Crystal record: Ge2SnN4 (Pm)

Ge2SnN4 was modelled from Ge2SiN4 (Pm; itself made from Ge3N4 by substitution) by replacing Si by Sn.

Structure relaxed by PBEsol in the program VASP. Also run on that structure: the hybrid HSE06@PBE (GPAW) and LAK (VASP). Relaxed separately: the machine-learned potential PET-OMat-S.

Computing times, on virtual CPUs of a shared server
Method | k-points | One run
PBEsol (VASP) | 4×8×4 | not given
LAK (VASP) | 4×8×4 | not given
HSE06@PBE (GPAW) | 2×4×2 | 3.9 min on 4 CPUs
PET-OMat-S | n/a | under 1 s on 1 CPU
One run is the wall time to compute the 14-atom cell from scratch, at fixed geometry with those k-points, plus any analysis of its bands, orbitals and charges, which differs between methods.

The crystal is monoclinic (Pm). Its primitive cell in POSCAR format:
Ge2SnN4
1.0
-8.2141 0 0.165
0 -3.1906 0
3.9645 0 7.1443
N Sn Ge
8 2 4
Direct
0.6891 0 0.3355
0.3415 0.5 0.689
0.0118 0 0.2776
0.3724 0.5 0.3637
0.6821 0.5 0.0181
0.2653 0 0.9638
0.9759 0.5 0.6489
0.6811 0 0.7042
0.1547 0.5 0.4173
0.4148 0 0.2457
0.761 0 0.1546
0.5922 0.5 0.7597
0.8322 0 0.5881
0.2259 0.5 0.8337

Sn has 4 N at 1.98 to 2.04 Å; Ge has 4 N at 1.82 to 1.91 Å.

Property | Method and value
Band gap (eV) | PBEsol gives 1.05, HSE06@PBE gives 2.38, LAK gives 1.80
Formation energy (eV/atom) | PBEsol gives −0.006, PET-OMat-S gives 0.088
Volume per atom (Å³) | PBEsol gives 13.52, PET-OMat-S gives 14.01
Bulk modulus (GPa) | PET-OMat-S gives 106
Harmonic-mean electron mass (m_e) | PBEsol gives 0.193, LAK gives 0.220

In PBEsol the gap is direct; the valence edge is mainly N p; the conduction edge is mainly N s and Ge s. In GPAW, PBEsol gives a formation energy of 0.037 eV/atom.

At 0 K, PET-OMat-S finds no imaginary vibration in a supercell of 56 atoms.